Tetragonal Pt8PI from first principles

Pt8PI was modelled from Pd8PCl (P-4; itself made from Pd4S by substitution) by replacing Cl by I, then replacing Pd by Pt.

PBE: plane-wave DFT, gave the structure
PET-OMat-S: machine-learned potential, relaxed for itself

Computing times, on virtual CPUs of a shared Intel Xeon (Granite Rapids) server
Method | k-points | One run
PBE | 7×7×6 | 3.2 min on 1 CPU
r2SCAN | 7×7×6 | 3.1 min on 1 CPU
HSE06 | 4×4×3 | 91 s on 4 CPUs
PET-OMat-S | n/a | under 1 s on 1 CPU
One run is the wall time to compute the 10-atom cell from scratch, at fixed geometry with those k-points, plus any analysis of its bands, orbitals and charges, which differs between methods.

The density of states is a broadened average over interpolated bands, and can be 20% or more from the value at the Fermi level itself. The formation energy's elemental references include the I2 molecule and orthorhombic P.

Property | Method and value
Formation energy (eV/atom) | PBE gives 0.089, PET-OMat-S gives 0.090
Volume per atom (Å³) | PBE gives 16.88, PET-OMat-S gives 16.78
Density of states at E_F (states/eV per atom) | PBE gives 0.44

It has no band gap in PBE, and the states at the Fermi level are mainly Pt d.

At 0 K, PET-OMat-S finds a vibration that is very soft or unstable. In PBE it is unstable against its elements.

The crystal is tetragonal (P-4). Its primitive cell in POSCAR format:
Pt8PI
1.0
5.3608 0 0
0 5.3608 0
0 0 5.8723
P I Pt
1 1 8
Direct
0.5 0.5 0.5
0 0 0
0.7553 0.4045 0.8406
0.8605 0.2846 0.3843
0.1395 0.7154 0.3843
0.5955 0.7553 0.1594
0.2846 0.1395 0.6157
0.7154 0.8605 0.6157
0.2447 0.5955 0.8406
0.4045 0.2447 0.1594